Relaxed structures: HfMoN2

In HfMoN2, every Mo atom was replaced by Ti, V, Ru or W. Each began in the structure of HfMoN2, and the atoms and the lattice relaxed within its symmetry.

HfTiN2 (P-3m1), held on the lattice of HfMoN2, relaxed in PBE (GPAW):
{"group": "P-3m1", "cell": {"a": 2.962, "c": 5.805}, "sites": [["Hf", "1a", 0, 0, 0], ["N", "2d", "1/3", "2/3", 0.7303], ["Ti", "1b", 0, 0, 0.5]]}
